Relaxed structures: Ca2TiO4

One point defect at a time was put into Ca2TiO4: Ti-on-Ca antisite; Ti vacancy; Ca interstitial. The perfect cell has 28 atoms. Its lattice was held, and the atoms relaxed.

Ca2TiO4 (Fddd), relaxed in HSE06:
{"group": "Fddd", "origin": 2, "cell": {"a": 6.39, "b": 10.266, "c": 12.298}, "sites": [["Ca", "16f", 0.125, 0.3139, 0.125], ["O", "32h", 0.0352, 0.2607, 0.9496], ["Ti", "8b", 0.125, 0.125, 0.625]]}

Ca2TiO4 (Fddd), relaxed in PBEsol:
{"group": "Fddd", "origin": 2, "cell": {"a": 6.344, "b": 10.185, "c": 12.229}, "sites": [["Ca", "16f", 0.125, 0.314, 0.125], ["O", "32h", 0.0363, 0.2589, 0.9501], ["Ti", "8b", 0.125, 0.125, 0.625]]}

A neutral Ti-on-Ca antisite in Ca2TiO4 (Fddd), 28-atom cell, spin-polarized, relaxed in HSE06:
28
Lattice="6.3902 0 0 0 5.1332 -6.1489 0 5.1332 6.1489" pbc="T T T"
Ti 3.171 5.111 -6.082
O 0.632 3.816 -4.031
O 5.909 6.522 -3.903
Ti 1.598 2.62 -3.074
Ca 4.793 4.53 -3.074
Ti 1.598 5.697 -3.074
Ti 4.793 7.697 -3.074
O 3.676 6.522 -2.246
O 2.563 3.816 -2.118
O 1.053 6.259 -1.028
O 4.17 1.166 -0.873
O 5.332 3.931 -0.91
O 2.156 9.094 -0.897
Ti 0.024 5.111 -0.067
Ca 6.388 1.916 0.034
Ca 3.186 3.184 0.005
Ca 3.197 7.049 -0.034
Ca 0.009 8.317 -0.005
O 1.039 3.961 0.897
O 5.415 6.299 0.873
O 4.254 9.064 0.91
O 2.142 1.126 1.028
O 3.815 3.75 2.125
O 2.642 6.571 2.174
Ca 1.598 4.504 3.074
Ca 4.793 5.774 3.074
O 5.77 3.75 4.024
O 0.553 6.571 3.975

A neutral Ti-on-Ca antisite in Ca2TiO4 (Fddd), 28-atom cell, spin-polarized, relaxed in PBEsol:
28
Lattice="6.3436 0 0 0 5.0923 -6.1145 0 5.0923 6.1145" pbc="T T T"
Ti 3.132 5.061 -5.99
O 0.643 3.854 -3.99
O 5.979 6.447 -3.765
Ti 1.586 2.599 -3.057
Ca 4.758 4.497 -3.057
Ti 1.586 5.603 -3.057
O 3.536 6.447 -2.35
O 2.529 3.854 -2.124
O 1.101 6.222 -1.086
O 5.247 3.862 -0.9
O 2.127 9.003 -0.869
O 4.123 1.171 -0.828
Ti 0.04 5.061 -0.124
Ca 3.19 6.987 -0.07
Ca 3.154 3.162 0.006
Ca 0.018 8.254 -0.006
Ca 6.325 1.895 0.07
O 5.393 6.263 0.828
O 1.044 3.911 0.869
O 4.268 8.954 0.9
O 2.07 1.129 1.086
O 3.794 3.753 2.099
O 2.635 6.512 2.153
Ti 4.758 2.546 3.057
Ca 1.586 4.451 3.057
Ca 4.758 5.73 3.057
O 5.722 3.753 4.015
O 0.537 6.512 3.962

A neutral Ti-on-Ca antisite in Ca2TiO4 (Fddd), 28-atom cell, spin-polarized, relaxed in r2SCAN:
28
Lattice="6.3749 0 0 0 5.1211 -6.1513 0 5.1211 6.1513" pbc="T T T"
Ti 3.159 5.095 -6.064
O 0.64 3.836 -4.036
O 5.94 6.495 -3.863
Ti 1.594 2.618 -3.076
Ca 4.781 4.514 -3.076
Ti 1.594 5.675 -3.076
Ti 4.781 7.679 -3.076
O 3.622 6.495 -2.289
O 2.548 3.836 -2.116
O 1.071 6.259 -1.046
O 4.16 1.17 -0.861
O 5.3 3.902 -0.911
O 2.147 9.063 -0.894
Ti 0.029 5.095 -0.087
Ca 6.365 1.902 0.043
Ca 3.171 3.176 0.005
Ca 3.197 7.023 -0.043
Ca 0.016 8.297 -0.005
O 1.041 3.942 0.894
O 5.403 6.291 0.861
O 4.262 9.024 0.911
O 2.116 1.138 1.046
O 3.812 3.756 2.115
O 2.644 6.55 2.175
Ca 1.594 4.487 3.076
Ca 4.781 5.765 3.076
O 5.751 3.756 4.036
O 0.543 6.55 3.977

A neutral Ti vacancy in Ca2TiO4 (Fddd), 28-atom cell, spin-polarized, relaxed in HSE06 (doubtful: the run may have ended in a false, metastable or unconverged electronic or spin state):
{"group": "C222", "cell": {"a": 10.266, "b": 12.298, "c": 6.39}, "sites": [["Ca", "4e", 0.1895, 0, 0], ["Ca", "4f", 0.1869, 0.5, 0.5], ["Ca", "8l", 0.0577, 0.2569, 0.7553], ["O", "8l", 0.111, 0.4471, 0.8385], ["O", "8l", 0.1133, 0.0766, 0.6612], ["O", "8l", 0.1356, 0.3221, 0.4255], ["O", "8l", 0.1373, 0.178, 0.0926], ["Ti", "2d", 0, 0, 0.5], ["Ti", "4k", 0.25, 0.25, 0.261]]}

A neutral Ti vacancy in Ca2TiO4 (Fddd), 28-atom cell, spin-polarized, relaxed in PBEsol (doubtful: the run may have ended in a false, metastable or unconverged electronic or spin state):
{"group": "C222", "cell": {"a": 10.185, "b": 12.229, "c": 6.344}, "sites": [["Ca", "4e", 0.1909, 0, 0], ["Ca", "4f", 0.1873, 0.5, 0.5], ["Ca", "8l", 0.0584, 0.2581, 0.7561], ["O", "8l", 0.1102, 0.4496, 0.8384], ["O", "8l", 0.115, 0.0774, 0.6622], ["O", "8l", 0.1338, 0.3226, 0.4271], ["O", "8l", 0.1359, 0.1776, 0.0915], ["Ti", "2d", 0, 0, 0.5], ["Ti", "4k", 0.25, 0.25, 0.2617]]}

A neutral Ti vacancy in Ca2TiO4 (Fddd), 28-atom cell, spin-polarized, relaxed in r2SCAN (doubtful: the run may have ended in a false, metastable or unconverged electronic or spin state):
{"group": "C222", "cell": {"a": 10.242, "b": 12.303, "c": 6.375}, "sites": [["Ca", "4e", 0.1891, 0, 0], ["Ca", "4f", 0.1868, 0.5, 0.5], ["Ca", "8l", 0.0585, 0.2569, 0.7558], ["O", "8l", 0.1136, 0.4449, 0.8378], ["O", "8l", 0.1144, 0.0769, 0.6618], ["O", "8l", 0.1346, 0.3225, 0.4256], ["O", "8l", 0.1362, 0.1776, 0.0919], ["Ti", "2d", 0, 0, 0.5], ["Ti", "4k", 0.25, 0.25, 0.2607]]}

A neutral Ca interstitial in Ca2TiO4 (Fddd), 28-atom cell, relaxed in HSE06:
29
Lattice="6.3902 0 0 0 5.1332 -6.1489 0 5.1332 6.1489" pbc="T T T"
O 0.514 3.58 -3.992
O 6.142 6.429 -3.574
Ca 1.678 5.311 -3.335
Ti 1.607 2.567 -2.971
Ca 4.813 4.525 -3.041
Ti 4.8 7.701 -3.045
Ca 1.606 7.703 -2.594
O 3.523 6.4 -2.486
O 2.618 3.691 -2.038
O 4.234 1.154 -0.902
O 5.363 3.98 -0.9
O 1.138 6.347 -0.894
O 2.073 9.044 -0.883
Ti 0.053 5.142 -0.064
Ca 3.307 7.025 -0.033
Ca 6.298 8.373 -0.027
Ca 6.349 1.958 0.166
Ca 3.253 3.172 0.164
O 2.096 1.153 0.834
O 1.117 3.976 0.829
O 5.432 6.255 0.933
O 4.177 9.145 0.931
O 2.697 6.688 2.15
O 3.457 3.841 2.579
Ca 1.53 4.959 2.803
Ca 4.788 5.743 3.108
O 6.079 3.87 3.659
O 0.6 6.576 4.114
Ti 3.159 5.122 6.087

A neutral Ca interstitial in Ca2TiO4 (Fddd), 28-atom cell, relaxed in PBEsol:
29
Lattice="6.3436 0 0 0 5.0923 -6.1145 0 5.0923 6.1145" pbc="T T T"
O 0.492 3.56 -3.965
O 6.076 6.382 -3.596
Ca 1.659 5.274 -3.322
Ca 4.771 4.475 -3.02
Ti 4.766 7.639 -3.028
Ti 1.595 2.546 -2.944
Ca 1.595 7.641 -2.597
O 3.512 6.358 -2.429
O 2.612 3.685 -2.02
O 4.222 1.174 -0.891
O 5.308 3.917 -0.892
O 1.133 6.308 -0.905
O 2.055 8.965 -0.899
Ti 0.044 5.099 -0.063
Ca 3.281 6.976 -0.027
Ca 6.253 8.3 -0.025
Ca 6.299 1.943 0.154
Ca 3.233 3.147 0.154
O 2.075 1.169 0.84
O 1.114 3.922 0.835
O 5.38 6.232 0.928
O 4.155 9.044 0.927
O 2.696 6.626 2.146
O 3.454 3.804 2.521
Ca 1.526 4.913 2.785
Ca 4.76 5.711 3.095
O 6.02 3.828 3.684
O 0.579 6.5 4.095
Ti 3.144 5.084 6.054

A neutral Ca interstitial in Ca2TiO4 (Fddd), 28-atom cell, relaxed in r2SCAN:
29
Lattice="6.3749 0 0 0 5.1211 -6.1513 0 5.1211 6.1513" pbc="T T T"
O 0.502 3.574 -3.996
O 6.117 6.412 -3.599
Ca 1.669 5.298 -3.322
Ti 1.603 2.561 -2.968
Ca 4.797 4.498 -3.041
Ti 4.789 7.683 -3.048
Ca 1.602 7.684 -2.633
O 3.522 6.387 -2.464
O 2.621 3.689 -2.03
O 4.23 1.167 -0.898
O 5.347 3.953 -0.898
O 1.135 6.334 -0.916
O 2.069 9.023 -0.909
Ti 0.054 5.127 -0.061
Ca 3.298 7.007 -0.042
Ca 6.283 8.355 -0.039
Ca 6.329 1.947 0.167
Ca 3.251 3.171 0.166
O 2.089 1.165 0.854
O 1.116 3.954 0.85
O 5.415 6.256 0.932
O 4.168 9.106 0.931
O 2.701 6.67 2.152
O 3.46 3.833 2.555
Ca 1.532 4.947 2.821
Ca 4.781 5.746 3.11
O 6.057 3.858 3.686
O 0.586 6.553 4.122
Ti 3.151 5.113 6.093
